Computed properties of MgSeO4 (I-4)

The starting structure is a calculated one from the Alexandria database (agm005757469).

HSE06: hybrid DFT (VASP), gave the structure
r2SCAN: meta-GGA DFT (VASP), relaxed for itself
RPA@r2SCAN: random-phase approximation (VASP), at the HSE06 geometry

Computing times, on virtual CPUs of a shared Intel Xeon server
Method | k-points | One run
HSE06 (VASP) | 4×4×4 | 5.3 min on 4 CPUs
r2SCAN (VASP) | 6×6×6 | 93 s on 1 CPU
MS0 (VASP) | 6×6×6 | 75 s on 1 CPU
revTPSS (VASP) | 6×6×6 | 2.2 min on 1 CPU
HSEsol (VASP) | 3×3×3 | 3.1 min on 1 CPU
RPA@r2SCAN (VASP) | n/a | 40 min on 16 CPUs
HSE06+BSE (VASP) | 7×7×7 | 13 min on 16 CPUs
One run is the wall time to compute the 6-atom cell from scratch, at fixed geometry with those k-points, plus any analysis of its bands, orbitals and charges, which differs between methods. Semilocal runs correct the energies, forces and stresses of HSE06 (VASP) and HSEsol (VASP) for a coarse k-mesh, and a single run's time leaves them out. The time of a method with +BSE in its name includes its semilocal bands and screening, but not the run whose gap it borrows. The RPA's time for a cell covers about twenty starts of its program, on the primitive cell and several k-meshes, which count as one run.

The RPA's numerical error is about 5 meV per atom in a crystal with a clear gap and 15 in one without, or at times three times that, so it doesn't resolve smaller differences.

The crystal is tetragonal, I-4 (No. 82), with a = 5.427 Å, c = 7.832 Å. Its sites are O 8g (0.720, 0.114, 0.132); Mg 2a (0, 0, 0); Se 2d (1/2, 0, 1/4). Mg has 4 O at 1.94 Å; Se has 4 O at 1.63 Å.

At 0 K, PBEsol in the program Quantum ESPRESSO finds no imaginary vibration at the zone centre, though the machine-learned potential MACE-MPA-0+D3(BJ) finds a vibration that is very soft or unstable.

Band gap (eV): HSE06 gives 6.27, r2SCAN gives 4.91
Formation energy (eV/atom): HSE06 gives −1.470, r2SCAN gives −1.526, RPA@r2SCAN gives −1.570
Volume per atom (Å³): HSE06 gives 19.22, r2SCAN gives 18.46
Harmonic-mean electron mass (m_e): r2SCAN gives 0.670

In HSE06 the valence edge is mainly O p; the conduction edge is mainly O p, O s and Se s. Local-orbital WC in the program SIESTA has no result, as its relaxation didn't settle in 14 steps. Excitons were added by the Bethe-Salpeter equation (HSE06+BSE, in VASP), on PBEsol bands moved rigidly to the gap of HSE06. In tests, such excitons' binding energies lay up to 35% above those of published calculations. The ions are held still. In a polar crystal their screening weakens the real binding, at times severalfold if it is well under 1 eV. The equation's k-mesh and limited bands can put its refractive index 5% off, or 10% near the absorption edge. HSE06's gap is often 1 to 3 eV too narrow in a wide-gap crystal, and about 1 eV in a thin film, which puts the excitons too low by as much, and an index up to 15% too high. In HSE06+BSE, the lowest direct exciton's binding energy is 3.02 eV, the lowest bright exciton's energy is 4.59 eV and the mean refractive index at 589 nm is 1.54. The binding energy counts from the smallest direct gap, and that exciton is dark or weak.